Relaxed structures: Ca2WO5

Films of Ca2WO5 with (001) faces were cut to different thicknesses. Each has the bulk's composition, and bare surfaces. Indices refer to the conventional cell of the ordered crystal (C2). The in-plane lattice was held at the bulk's, and all atoms relaxed.

Ca2WO5 (C2), relaxed in HSE06:
{"group": "C2", "cell": {"a": 10.644, "b": 4.238, "c": 6.484, "beta": 124.3}, "sites": [["Ca", "4c", 0.1912, 0.0027, 0.7394], ["O", "2a", 0, 0.4837, 0], ["O", "4c", 0.044, 0.9854, 0.3179], ["O", "4c", 0.2087, 0.0021, 0.1258], ["W", "2a", 0, 0.0647, 0]]}

Ca2WO5 (C2), relaxed in PBEsol:
{"group": "C2", "cell": {"a": 10.584, "b": 4.169, "c": 6.484, "beta": 124.12}, "sites": [["Ca", "4c", 0.1902, 0.0008, 0.739], ["O", "2a", 0, 0.4922, 0], ["O", "4c", 0.0451, 0.9867, 0.3209], ["O", "4c", 0.2104, 0.0004, 0.1243], ["W", "2a", 0, 0.0608, 0]]}

The (001) surface of Ca2WO5 (C2), 5.4 Å film, relaxed in HSE06:
8
Lattice="4.235 0 0 -2.1175 5.323 0 0 0 16.4458" pbc="T T F"
O -0.125 2.895 6.595
Ca 0.045 0.721 6.923
O 2.169 0.127 7.471
W 0.258 3.657 8.223
O 2.039 3.657 8.223
O 0.052 1.863 8.975
Ca 2.162 1.269 9.523
O -0.125 4.418 9.851

The (001) surface of Ca2WO5 (C2), 5.4 Å film, relaxed in PBEsol:
8
Lattice="4.1691 0 0 -2.0846 5.2921 0 0 0 16.4458" pbc="T T F"
O -0.112 2.879 6.568
Ca 0.033 0.73 6.914
O 2.124 0.146 7.485
W 0.241 3.635 8.223
O 2.043 3.635 8.223
O 0.039 1.832 8.961
Ca 2.118 1.248 9.532
O -0.112 4.391 9.878

The (001) surface of Ca2WO5 (C2), 5.4 Å film, relaxed in r2SCAN:
8
Lattice="4.2354 0 0 -2.1177 5.2848 0 0 0 16.4458" pbc="T T F"
O -0.131 2.876 6.58
Ca 0.047 0.7 6.914
O 2.17 0.145 7.479
W 0.254 3.63 8.223
O 2.048 3.63 8.223
O 0.053 1.831 8.967
Ca 2.165 1.276 9.532
O -0.131 4.384 9.866

The (001) surface of Ca2WO5 (C2), 10.7 Å film, relaxed in HSE06:
16
Lattice="4.235 0 0 -2.1175 5.323 0 0 0 21.8154" pbc="T T F"
O -0.081 2.912 6.562
Ca 0.02 0.737 6.977
O 2.135 0.135 7.502
W 0.266 3.678 8.175
O 2.046 3.72 8.179
O 0.032 1.914 8.942
Ca 2.141 1.349 9.683
O -0.084 4.38 9.895
O 2.033 1.267 11.92
Ca 0.023 4.297 12.132
O 2.15 3.733 12.874
O -0.072 1.926 13.637
W 2.384 1.969 13.64
O 2.135 0.188 14.313
Ca 2.138 4.909 14.838
O 2.037 2.734 15.254

The (001) surface of Ca2WO5 (C2), 10.7 Å film, relaxed in PBEsol:
16
Lattice="4.1691 0 0 -2.0846 5.2921 0 0 0 21.8154" pbc="T T F"
O -0.074 2.895 6.534
Ca 0.012 0.743 6.961
O 2.095 0.156 7.507
W 0.248 3.656 8.171
O 2.049 3.7 8.177
O 0.023 1.88 8.925
Ca 2.1 1.33 9.679
O -0.078 4.351 9.913
O 2.006 1.263 11.903
Ca 0.015 4.283 12.137
O 2.107 3.734 12.89
O -0.036 1.914 13.638
W 2.332 1.957 13.644
O 2.095 0.166 14.309
Ca 2.097 4.871 14.855
O 2.011 2.719 15.282

The (001) surface of Ca2WO5 (C2), 10.7 Å film, relaxed in r2SCAN:
16
Lattice="4.2354 0 0 -2.1177 5.2848 0 0 0 21.8154" pbc="T T F"
O -0.089 2.88 6.544
Ca 0.025 0.701 6.957
O 2.139 0.138 7.504
W 0.262 3.634 8.174
O 2.055 3.672 8.181
O 0.034 1.863 8.93
Ca 2.144 1.342 9.674
O -0.094 4.333 9.903
O 2.024 1.273 11.912
Ca 0.026 4.264 12.141
O 2.151 3.743 12.885
O -0.063 1.934 13.635
W 2.38 1.972 13.641
O 2.139 0.183 14.311
Ca 2.142 4.905 14.858
O 2.029 2.726 15.272

The (001) surface of Ca2WO5 (C2), 16.1 Å film, relaxed in HSE06:
24
Lattice="4.235 0 0 -2.1175 5.323 0 0 0 27.1851" pbc="T T F"
O -0.079 2.913 6.57
Ca 0.025 0.735 6.974
O 2.139 0.132 7.509
W 0.269 3.674 8.189
O 2.048 3.714 8.192
O 0.037 1.905 8.941
Ca 2.148 1.342 9.661
O -0.081 4.372 9.908
O 2.052 1.293 11.892
Ca 0 4.324 12.177
O 2.116 3.75 12.915
O -0.074 1.99 13.593
W 2.386 1.99 13.593
O 2.116 0.23 14.27
Ca 2.118 4.979 15.008
O 2.052 2.687 15.293
O 2.036 4.931 17.277
Ca 2.148 2.638 17.524
O 0.037 2.075 18.244
W 0.269 0.306 18.997
O 2.048 0.266 18.993
O 2.139 3.848 19.676
Ca 0.025 3.245 20.211
O -0.079 1.067 20.615

The (001) surface of Ca2WO5 (C2), 16.1 Å film, relaxed in PBEsol:
24
Lattice="4.1691 0 0 -2.0846 5.2921 0 0 0 27.1851" pbc="T T F"
O -0.071 2.889 6.538
Ca 0.016 0.735 6.954
O 2.099 0.147 7.508
W 0.25 3.647 8.18
O 2.051 3.687 8.186
O 0.027 1.867 8.921
Ca 2.105 1.318 9.654
O -0.074 4.34 9.921
O 2.022 1.285 11.873
Ca -0.005 4.305 12.175
O 2.079 3.751 12.923
O -0.038 1.979 13.593
W 2.335 1.979 13.593
O 2.079 0.206 14.262
Ca 2.08 4.944 15.01
O 2.022 2.672 15.312
O 2.011 4.909 17.264
Ca 2.105 2.639 17.531
O 0.027 2.091 18.264
W 0.25 0.31 19.005
O 2.051 0.27 18.999
O 2.099 3.81 19.677
Ca 0.016 3.222 20.231
O -0.071 1.068 20.647

The (001) surface of Ca2WO5 (C2), 16.1 Å film, relaxed in r2SCAN:
24
Lattice="4.2354 0 0 -2.1177 5.2848 0 0 0 27.1851" pbc="T T F"
O -0.085 2.871 6.546
Ca 0.029 0.69 6.949
O 2.144 0.127 7.504
W 0.266 3.622 8.18
O 2.058 3.659 8.186
O 0.039 1.847 8.924
Ca 2.151 1.326 9.649
O -0.089 4.317 9.909
O 2.042 1.284 11.881
Ca 0.002 4.276 12.176
O 2.118 3.744 12.919
O -0.067 1.976 13.593
W 2.381 1.976 13.593
O 2.118 0.208 14.266
Ca 2.12 4.961 15.009
O 2.042 2.668 15.304
O 2.029 4.919 17.276
Ca 2.151 2.626 17.536
O 0.039 2.105 18.261
W 0.266 0.33 19.005
O 2.058 0.293 19
O 2.144 3.825 19.682
Ca 0.029 3.261 20.236
O -0.085 1.08 20.639

The (001) surface of Ca2WO5 (C2), 21.5 Å film, relaxed in HSE06:
32
Lattice="4.235 0 0 -2.1175 5.323 0 0 0 32.5547" pbc="T T F"
O -0.079 2.899 6.577
Ca 0.026 0.722 6.982
O 2.141 0.119 7.515
W 0.269 3.661 8.194
O 2.049 3.701 8.198
O 0.039 1.893 8.949
Ca 2.149 1.331 9.67
O -0.081 4.361 9.914
O 2.056 1.285 11.902
Ca 0.003 4.313 12.179
O 2.12 3.739 12.921
O -0.072 1.978 13.607
W 2.387 1.98 13.607
O 2.12 0.217 14.272
Ca 2.123 4.97 14.988
O 2.055 2.677 15.306
O 2.055 4.959 17.249
Ca 2.123 2.667 17.567
O 0.002 2.097 18.283
W 0.269 0.333 18.948
O 2.045 0.336 18.948
O 2.12 3.898 19.634
Ca 0.003 3.324 20.375
O -0.062 1.029 20.653
O -0.081 3.275 22.641
Ca 0.031 0.982 22.884
O 2.156 0.42 23.606
O 2.049 3.936 24.357
W 0.269 3.976 24.36
O 0.023 2.195 25.04
Ca 2.144 1.592 25.573
O -0.079 4.737 25.978

The (001) surface of Ca2WO5 (C2), 21.5 Å film, relaxed in PBEsol:
32
Lattice="4.1691 0 0 -2.0846 5.2921 0 0 0 32.5547" pbc="T T F"
O -0.071 2.881 6.539
Ca 0.016 0.727 6.956
O 2.1 0.14 7.508
W 0.25 3.64 8.18
O 2.052 3.68 8.186
O 0.028 1.86 8.923
Ca 2.106 1.312 9.658
O -0.074 4.333 9.921
O 2.025 1.277 11.878
Ca -0.002 4.295 12.172
O 2.082 3.74 12.922
O -0.036 1.966 13.601
W 2.336 1.969 13.601
O 2.082 0.192 14.26
Ca 2.084 4.933 14.988
O 2.025 2.662 15.32
O 2.025 4.93 17.235
Ca 2.084 2.66 17.567
O -0.002 2.108 18.295
W 0.251 0.332 18.954
O 2.049 0.334 18.953
O 2.082 3.852 19.632
Ca -0.002 3.297 20.383
O -0.06 1.024 20.677
O -0.074 3.259 22.634
Ca 0.022 0.988 22.896
O 2.112 0.44 23.632
O 2.052 3.912 24.369
W 0.25 3.952 24.375
O 0.015 2.161 25.046
Ca 2.101 1.573 25.599
O -0.071 4.711 26.016

The (001) surface of Ca2WO5 (C2), 21.5 Å film, relaxed in r2SCAN:
32
Lattice="4.2354 0 0 -2.1177 5.2848 0 0 0 32.5547" pbc="T T F"
O -0.086 2.86 6.545
Ca 0.03 0.679 6.949
O 2.144 0.115 7.502
W 0.266 3.611 8.178
O 2.059 3.648 8.184
O 0.04 1.836 8.924
Ca 2.152 1.315 9.651
O -0.09 4.307 9.907
O 2.046 1.271 11.884
Ca 0.006 4.261 12.171
O 2.122 3.728 12.917
O -0.064 1.96 13.598
W 2.384 1.962 13.598
O 2.123 0.19 14.261
Ca 2.127 4.945 14.986
O 2.046 2.652 15.309
O 2.046 4.93 17.245
Ca 2.127 2.637 17.569
O 0.005 2.107 18.293
W 0.266 0.335 18.956
O 2.054 0.337 18.957
O 2.122 3.853 19.637
Ca 0.006 3.321 20.384
O -0.072 1.026 20.671
O -0.09 3.275 22.647
Ca 0.034 0.982 22.904
O 2.158 0.461 23.631
O 2.059 3.934 24.371
W 0.266 3.971 24.376
O 0.027 2.182 25.052
Ca 2.148 1.618 25.606
O -0.086 4.722 26.01
